Relaxed structures: CuF3

In CuF3, every F atom was replaced by Cl or Br. Each began in the structure of CuF3, and the atoms and the lattice relaxed within its symmetry.

CuF3 (C2/m), spin-polarized, relaxed in LDA (CP2K):
{"group": "C2/m", "cell": {"a": 4.979, "b": 8.605, "c": 4.532, "beta": 110.66}, "sites": [["Cu", "4g", 0, 0.1665, 0], ["F", "4i", 0.218, 0, 0.2416], ["F", "8j", 0.2448, 0.1783, 0.7614]]}

CuCl3 (C2/m), spin-polarized, not the ground state, relaxed in r2SCAN+D3(BJ) (our DFT code):
{"group": "C2/m", "cell": {"a": 5.947, "b": 10.283, "c": 6.005, "beta": 108.06}, "sites": [["Cl", "4i", 0.2157, 0, 0.2343], ["Cl", "8j", 0.25, 0.3222, 0.2309], ["Cu", "4g", 0, 0.1665, 0]]}

CuCl3 (C2/m), spin-polarized, not the ground state, relaxed in rVV10 (our DFT code):
{"group": "C2/m", "cell": {"a": 6.036, "b": 10.429, "c": 5.936, "beta": 108.16}, "sites": [["Cl", "4i", 0.2194, 0, 0.2426], ["Cl", "8j", 0.2491, 0.3237, 0.238], ["Cu", "4g", 0, 0.1665, 0]]}

CuCl3 (C2/m), spin-polarized, not the ground state, relaxed in HSE06+D3(BJ) (our DFT code):
{"group": "C2/m", "cell": {"a": 5.915, "b": 10.23, "c": 5.987, "beta": 108.16}, "sites": [["Cl", "4i", 0.2161, 0, 0.234], ["Cl", "8j", 0.2498, 0.1778, 0.7699], ["Cu", "4g", 0, 0.1664, 0]]}

CuBr3 (C2/m), unstable to distortion according to a learned potential, relaxed in r2SCAN+D3(BJ) (our DFT code):
{"group": "C2/m", "cell": {"a": 6.274, "b": 11.058, "c": 5.916, "beta": 105.53}, "sites": [["Br", "4i", 0.2124, 0, 0.2687], ["Br", "8j", 0.2497, 0.327, 0.2418], ["Cu", "4g", 0, 0.1641, 0]]}

CuBr3 (C2/m), unstable to distortion according to a learned potential, relaxed in rVV10 (our DFT code):
{"group": "C2/m", "cell": {"a": 6.428, "b": 11.204, "c": 5.848, "beta": 105.62}, "sites": [["Br", "4i", 0.2164, 0, 0.2783], ["Br", "8j", 0.2455, 0.3301, 0.2466], ["Cu", "4g", 0, 0.1648, 0]]}

CuBr3 (C2/m), unstable to distortion according to a learned potential, relaxed in HSE06+D3(BJ) (our DFT code):
{"group": "C2/m", "cell": {"a": 6.066, "b": 11.15, "c": 5.979, "beta": 102.7}, "sites": [["Br", "4i", 0.2256, 0, 0.2536], ["Br", "8j", 0.2478, 0.1707, 0.761], ["Cu", "4g", 0, 0.1607, 0]]}

CuBr3 (C2/m), unstable to distortion according to a learned potential, relaxed in LDA (CP2K):
{"group": "C2/m", "cell": {"a": 6.324, "b": 10.806, "c": 5.692, "beta": 106.85}, "sites": [["Br", "4i", 0.2135, 0, 0.2774], ["Br", "8j", 0.2457, 0.3293, 0.2476], ["Cu", "4g", 0, 0.1661, 0]]}
